Relaxed structures: Ca2Au8Sn

In Ca2Au8Sn, one Au atom in 24 (site 4 of 4) was replaced by In or Pt. All runs used one cell of 33 atoms, in which the atoms and the lattice relaxed.

Ca2Au8Sn (P-1), relaxed in r2SCAN (our DFT code):
{"group": "P-1", "cell": {"a": 5.008, "b": 5.716, "c": 8.514, "alpha": 70.64, "beta": 79.67, "gamma": 89.96}, "sites": [["Au", "2i", 0.0019, 0.7404, 0.0005], ["Au", "2i", 0.1191, 0.9295, 0.648], ["Au", "2i", 0.1202, 0.4228, 0.6468], ["Au", "2i", 0.3852, 0.8202, 0.3607], ["Ca", "2i", 0.4186, 0.3829, 0.2348], ["Sn", "1d", 0.5, 0, 0]]}

Ca2Au8Sn (P-1), relaxed in r2SCAN-L (VASP):
{"group": "P-1", "cell": {"a": 5.047, "b": 5.761, "c": 8.59, "alpha": 70.7, "beta": 79.89, "gamma": 89.95}, "sites": [["Au", "2i", 0.0023, 0.7399, 0.0006], ["Au", "2i", 0.1197, 0.9286, 0.6484], ["Au", "2i", 0.1211, 0.4236, 0.647], ["Au", "2i", 0.3848, 0.8202, 0.3604], ["Ca", "2i", 0.417, 0.3828, 0.2347], ["Sn", "1d", 0.5, 0, 0]]}

Ca2Au8Sn (P-1), relaxed in HSE06 (our DFT code):
{"group": "P-1", "cell": {"a": 5.027, "b": 5.751, "c": 8.498, "alpha": 109.47, "beta": 100.14, "gamma": 90.0}, "sites": [["Au", "2i", 0.0011, 0.7402, 0.9993], ["Au", "2i", 0.1203, 0.9305, 0.3522], ["Au", "2i", 0.1219, 0.4219, 0.3538], ["Au", "2i", 0.3837, 0.8202, 0.6389], ["Ca", "2i", 0.4164, 0.3825, 0.7642], ["Sn", "1d", 0.5, 0, 0]]}

In substituting for Au (site 4 of 4) in Ca2Au8Sn (P-1), 1 in 24, relaxed in PBEsol (our DFT code):
33
Lattice="-0.9213 5.7161 4.8885 -6.9885 2.8221 -4.8106 -8.9021 -2.8889 4.9473" pbc="T T T"
Sn -7.467 2.855 -2.324
Au -4.691 2.847 -1.859
Au -10.648 1.307 -0.453
Au -2.69 1.388 -0.536
In -10.601 4.088 -0.466
Au -7.95 1.337 0.078
Au -7.925 4.388 0.116
Au -7.917 7.122 0.101
Au -5.266 1.446 0.593
Au -5.229 4.247 0.619
Au -13.208 1.357 0.666
Au -3.268 0.003 1.917
Au -11.174 2.83 1.992
Ca -2.221 2.893 2.015
Ca -10.245 -0.057 2.151
Ca -10.149 5.714 2.236
Sn -8.397 2.831 2.505
Ca -6.658 -0.041 2.831
Ca -6.547 5.699 2.895
Ca -14.527 2.806 2.952
Au -5.603 2.822 3.017
Au -13.585 5.648 3.089
Au -11.584 1.402 4.382
Au -11.572 4.171 4.417
Au -3.606 4.286 4.361
Au -8.904 -1.391 4.943
Au -8.889 1.345 4.941
Au -8.867 4.302 4.945
Au -6.205 1.435 5.475
Au -6.169 4.226 5.487
Au -14.133 4.273 5.564
Au -12.136 2.806 6.884
Sn -9.364 2.828 7.381

In substituting for Au (site 4 of 4) in Ca2Au8Sn (P-1), 1 in 24, relaxed in r2SCAN (our DFT code):
33
Lattice="-0.9222 5.7932 4.9212 -7.0585 2.8541 -4.8476 -8.9862 -2.9325 4.9714" pbc="T T T"
Sn -7.54 2.892 -2.333
Au -4.763 2.885 -1.852
Au -2.723 1.409 -0.567
Au -10.761 1.307 -0.491
In -10.697 4.118 -0.494
Au -8.027 1.324 0.068
Au -8.003 4.46 0.111
Au -7.989 7.22 0.104
Au -5.315 1.459 0.617
Au -13.332 1.373 0.69
Au -5.277 4.306 0.651
Au -3.279 0.012 1.913
Au -11.248 2.875 1.972
Ca -2.234 2.936 2.001
Ca -10.337 -0.061 2.138
Ca -10.218 5.791 2.231
Sn -8.466 2.861 2.504
Ca -6.736 -0.05 2.859
Ca -6.604 5.769 2.937
Ca -14.674 2.837 2.98
Au -5.659 2.846 3.054
Au -13.741 5.713 3.116
Au -11.705 1.425 4.363
Au -11.685 4.229 4.409
Au -3.633 4.334 4.368
Au -8.989 -1.41 4.959
Au -8.976 1.348 4.969
Au -8.939 4.342 4.96
Au -6.257 1.445 5.52
Au -6.208 4.275 5.548
Au -14.262 4.324 5.619
Au -12.227 2.841 6.902
Sn -9.449 2.86 7.417

In substituting for Au (site 4 of 4) in Ca2Au8Sn (P-1), 1 in 24, relaxed in HSE06 (our DFT code):
33
Lattice="-0.9367 5.8659 4.9245 -7.0238 2.8997 -4.8348 -8.9618 -2.9619 4.9973" pbc="T T T"
Sn -7.533 2.949 -2.27
Au -4.762 2.936 -1.83
Au -2.717 1.448 -0.569
Au -10.727 1.311 -0.483
In -10.653 4.124 -0.479
Au -7.999 1.3 0.078
Au -7.994 4.608 0.135
Au -7.97 7.386 0.145
Au -5.295 1.508 0.642
Au -13.285 1.399 0.732
Au -5.275 4.371 0.669
Au -3.28 -0.002 1.903
Au -11.196 2.894 1.999
Ca -2.266 2.975 2.02
Ca -10.309 -0.056 2.155
Ca -10.21 5.862 2.222
Sn -8.405 2.905 2.482
Ca -6.698 -0.051 2.873
Ca -14.626 2.892 3.028
Ca -6.574 5.85 2.973
Au -5.617 2.883 3.088
Au -13.725 5.788 3.157
Au -11.672 1.456 4.4
Au -11.667 4.277 4.416
Au -3.643 4.45 4.368
Au -8.967 -1.398 4.984
Au -8.948 1.368 4.99
Au -8.922 4.369 4.957
Au -6.233 1.451 5.549
Au -6.2 4.293 5.57
Au -14.217 4.413 5.675
Au -12.195 2.892 6.92
Sn -9.441 2.909 7.437

Pt substituting for Au (site 4 of 4) in Ca2Au8Sn (P-1), 1 in 24, relaxed in PBEsol (our DFT code):
33
Lattice="-0.9377 5.6611 4.8611 -6.9976 2.835 -4.808 -8.8731 -2.835 4.9246" pbc="T T T"
Sn -7.466 2.83 -2.376
Au -4.68 2.833 -1.864
Au -2.683 1.388 -0.52
Au -10.624 1.466 -0.476
Pt -10.644 4.214 -0.463
Au -7.941 1.356 0.046
Au -7.971 4.292 0.043
Au -7.93 7.029 0.05
Au -5.256 1.438 0.566
Au -5.275 4.221 0.572
Au -13.182 1.388 0.652
Au -3.261 0.016 1.943
Au -11.16 2.832 1.964
Ca -10.21 0.001 2.142
Ca -2.301 2.817 2.124
Ca -10.22 5.649 2.096
Sn -8.372 2.826 2.485
Ca -6.599 5.653 2.83
Ca -6.575 0.003 2.857
Ca -14.531 2.835 2.887
Au -5.583 2.809 2.997
Au -13.562 5.664 3.058
Au -11.56 1.451 4.395
Au -11.554 4.234 4.387
Au -3.624 4.266 4.357
Au -8.872 -1.364 4.932
Au -8.869 1.365 4.93
Au -8.874 4.29 4.92
Au -6.168 1.456 5.443
Au -6.193 4.233 5.449
Au -14.12 4.267 5.504
Au -12.134 2.821 6.847
Sn -9.347 2.828 7.355

Pt substituting for Au (site 4 of 4) in Ca2Au8Sn (P-1), 1 in 24, relaxed in r2SCAN (our DFT code):
33
Lattice="-0.9364 5.7141 4.9004 -7.0835 2.8664 -4.8711 -8.948 -2.8588 4.9441" pbc="T T T"
Sn -7.547 2.858 -2.423
Au -4.75 2.861 -1.879
Au -2.714 1.403 -0.553
Au -10.735 1.492 -0.529
Pt -10.76 4.269 -0.517
Au -8.021 1.371 0.018
Au -8.06 4.335 0.018
Au -8.012 7.095 0.019
Au -13.313 1.408 0.642
Au -5.307 1.448 0.572
Au -5.332 4.267 0.579
Au -3.27 0.017 1.936
Au -11.251 2.863 1.936
Ca -10.291 0.006 2.118
Ca -2.307 2.842 2.122
Ca -10.308 5.705 2.066
Sn -8.452 2.857 2.484
Ca -6.646 0.005 2.885
Ca -14.687 2.869 2.886
Ca -6.679 5.707 2.85
Au -5.651 2.835 3.02
Au -13.708 5.722 3.063
Au -11.666 1.468 4.383
Au -11.66 4.289 4.373
Au -3.654 4.298 4.366
Au -8.942 1.381 4.946
Au -8.955 4.337 4.944
Au -8.949 -1.369 4.957
Au -6.209 1.472 5.493
Au -14.248 4.306 5.533
Au -6.245 4.282 5.499
Au -12.221 2.851 6.857
Sn -9.42 2.858 7.395

Pt substituting for Au (site 4 of 4) in Ca2Au8Sn (P-1), 1 in 24, relaxed in r2SCAN-L (VASP):
33
Lattice="-0.9401 5.7554 4.9418 -7.1632 2.8929 -4.929 -9.0242 -2.8752 4.9733" pbc="T T T"
Sn -7.622 2.886 -2.462
Au -4.798 2.885 -1.908
Au -2.739 1.421 -0.557
Au -10.838 1.511 -0.55
Pt -10.866 4.319 -0.537
Au -8.099 1.381 -0.002
Au -8.145 4.373 -0.001
Au -8.091 7.148 0
Au -13.448 1.432 0.62
Au -5.363 1.455 0.565
Au -5.394 4.305 0.568
Au -11.361 2.893 1.939
Au -3.301 0.02 1.953
Ca -10.393 0.016 2.121
Ca -2.328 2.861 2.141
Ca -10.401 5.756 2.067
Sn -8.529 2.882 2.482
Ca -6.706 0.007 2.896
Ca -14.83 2.896 2.884
Ca -6.734 5.749 2.865
Au -5.698 2.857 3.033
Au -13.839 5.77 3.061
Au -11.769 1.482 4.408
Au -11.763 4.337 4.395
Au -3.679 4.327 4.404
Au -9.027 -1.372 4.986
Au -9.02 1.393 4.969
Au -9.035 4.372 4.972
Au -6.265 1.476 5.528
Au -6.303 4.316 5.535
Au -14.382 4.34 5.553
Au -12.333 2.879 6.901
Sn -9.502 2.881 7.442

Pt substituting for Au (site 4 of 4) in Ca2Au8Sn (P-1), 1 in 24, relaxed in HSE06 (our DFT code):
33
Lattice="-0.9461 5.7494 4.9164 -7.0615 2.8786 -4.8622 -8.9574 -2.8819 4.9827" pbc="T T T"
Sn -7.533 2.869 -2.407
Au -4.737 2.874 -1.868
Au -2.712 1.406 -0.545
Au -10.729 1.506 -0.501
Pt -10.748 4.288 -0.486
Au -8.015 1.37 0.039
Au -8.046 4.352 0.042
Au -8 7.129 0.043
Au -5.3 1.46 0.592
Au -5.319 4.282 0.599
Au -13.297 1.398 0.686
Au -3.276 0.017 1.951
Au -11.249 2.873 1.971
Ca -2.322 2.856 2.141
Ca -10.315 5.732 2.096
Ca -10.294 0.001 2.153
Sn -8.451 2.869 2.512
Ca -6.636 0.003 2.913
Ca -14.675 2.875 2.936
Ca -6.673 5.738 2.876
Au -5.654 2.851 3.05
Au -13.701 5.749 3.114
Au -11.674 1.476 4.428
Au -11.664 4.301 4.418
Au -3.665 4.336 4.386
Au -8.956 -1.384 4.999
Au -8.951 1.382 4.984
Au -8.958 4.357 4.984
Au -6.217 1.482 5.527
Au -6.248 4.296 5.533
Au -14.245 4.33 5.591
Au -12.229 2.865 6.91
Sn -9.432 2.871 7.443
